Relaxed structures: WSi2

In WSi2, one Si atom in 18 was replaced by Ga or In. All runs used one cell of 27 atoms, in which the atoms and the lattice relaxed.

Ga substituting for Si in WSi2 (P6222), 1 in 18, relaxed in PBE:
27
Lattice="0 8.0329 0 6.9626 -4.0164 -0.0143 -4.6281 0 -6.6109" pbc="T T T"
W -1.132 1.994 -5.559
W 1.181 -2.007 -5.519
Si -1.121 -0.654 -5.513
Si -3.484 0.663 -5.502
Si 1.144 0.655 -5.524
Si -3.454 3.367 -5.512
Si 1.201 3.369 -5.527
Si -1.185 4.655 -5.498
W -3.48 6.024 -5.514
Si 0.012 -1.316 -3.31
W 2.29 0.027 -3.315
Si -0.001 1.318 -3.318
Ga -2.314 2.699 -3.305
Si 2.323 2.701 -3.315
W 0.044 4.043 -3.31
Si -2.314 5.339 -3.305
Si 2.336 5.334 -3.307
W -2.314 7.986 -3.305
Si 5.818 -3.353 -1.123
W 3.467 -2.023 -1.066
Si 1.134 -0.648 -1.098
Si 5.789 -0.65 -1.114
Si 3.519 0.639 -1.128
W 1.154 2.01 -1.106
W 5.815 2.008 -1.112
Si 3.456 3.362 -1.113
Si 1.191 4.672 -1.101

In substituting for Si in WSi2 (P6222), 1 in 18, relaxed in PBE:
27
Lattice="0 8.0837 0 7.0134 -4.0419 -0.0307 -4.6461 0 -6.634" pbc="T T T"
Si 1.163 0.67 -5.55
W -1.098 1.989 -5.64
Si -3.509 3.413 -5.586
Si 1.226 3.395 -5.569
W 1.209 -2.023 -5.548
Si -1.111 -0.656 -5.537
Si -3.494 0.665 -5.526
Si -1.192 4.672 -5.509
W -3.506 6.058 -5.535
Si 0.024 -1.331 -3.327
W 2.279 0.048 -3.334
Si 0.031 1.309 -3.341
In -2.323 2.71 -3.317
Si 2.343 2.711 -3.337
W 0.089 4.09 -3.331
Si -2.323 5.423 -3.317
Si 2.337 5.351 -3.324
W -2.323 7.992 -3.317
Si 3.559 0.63 -1.156
Si 5.861 -3.377 -1.139
Si 1.141 -0.647 -1.096
Si 5.877 -0.629 -1.079
W 1.158 2.019 -1.116
W 5.873 2.017 -1.13
Si 3.478 3.386 -1.127
Si 1.205 4.712 -1.114
W 3.466 -2.053 -1.025
